Crystal record: PbCdSn2Sb4 (I-4)

PbCdSn2Sb4 was built from MgCdSn2As4 (I-4) by replacing As by Sb, then replacing Mg by Pb.

How was it computed?
r2SCAN: meta-GGA DFT (our DFT code), gave the structure
HSE06: hybrid DFT (our DFT code), relaxed for itself
PBEsol: plane-wave DFT (our DFT code), relaxed for itself
PET-OMat-S: machine-learned potential, relaxed for itself

Computing times, on virtual CPUs of a shared AMD EPYC server
Method | k-points | One run
r2SCAN (our DFT code) | 8×8×8 | 2.1 min on 2 CPUs
PBEsol (our DFT code) | 8×8×8 | 2.2 min on 1 CPU
SCAN+rVV10 (VASP) | 8×8×8 | not given
r2SCAN+SOC (our DFT code) | 8×8×8 | 2 min on 6 CPUs
rSCAN (VASP) | 8×8×8 | not given
HSE06 (our DFT code) | 8×8×8 | 95 s on 16 CPUs
PET-OMat-S | n/a | under 1 s on 1 CPU
One run is the wall time to compute the 8-atom cell from scratch, at fixed geometry with those k-points, plus any analysis of its bands, orbitals and charges, which differs between methods.

HSE06 tends to make a metal's bands too wide and its moments too large, so a GGA is often nearer to measurement. The density of states is a broadened average over interpolated bands, and can be 20% or more from the value at the Fermi level itself.

What does the calculation predict?
Property | Method and value
Formation energy (eV/atom) | r2SCAN gives 0.047, HSE06 gives 0.054, PBEsol gives 0.131, PET-OMat-S gives 0.065
Volume per atom (Å³) | r2SCAN gives 37.99, HSE06 gives 37.90, PBEsol gives 37.17, PET-OMat-S gives 39.20
Density of states at E_F (states/eV per atom) | r2SCAN gives 0.30, HSE06 gives 0.18, PBEsol gives 0.43
Highest phonon at Γ (cm⁻¹) | r2SCAN gives 168, PBEsol gives 166, PET-OMat-S gives 155

It has no band gap in r2SCAN. It has none in HSE06 either.

What is known of its stability?
At 0 K, r2SCAN finds no imaginary vibration at the zone centre, though PET-OMat-S finds almost no stiffness against one strain. In r2SCAN it is unstable against its elements.

Where are the atoms?
data_PbCdSn2Sb4
_symmetry_space_group_name_H-M 'I-4'
_symmetry_Int_Tables_number 82
_cell_length_a 6.817
_cell_length_b 6.817
_cell_length_c 13.083
_cell_angle_alpha 90
_cell_angle_beta 90
_cell_angle_gamma 90
loop_
_atom_site_label
_atom_site_fract_x
_atom_site_fract_y
_atom_site_fract_z
Pb1 0 0 0
Sb1 0.2646 0.2651 0.1312
Cd1 0.5 0 0.25
Sn1 0 0 0.5
Sn2 0 0.5 0.25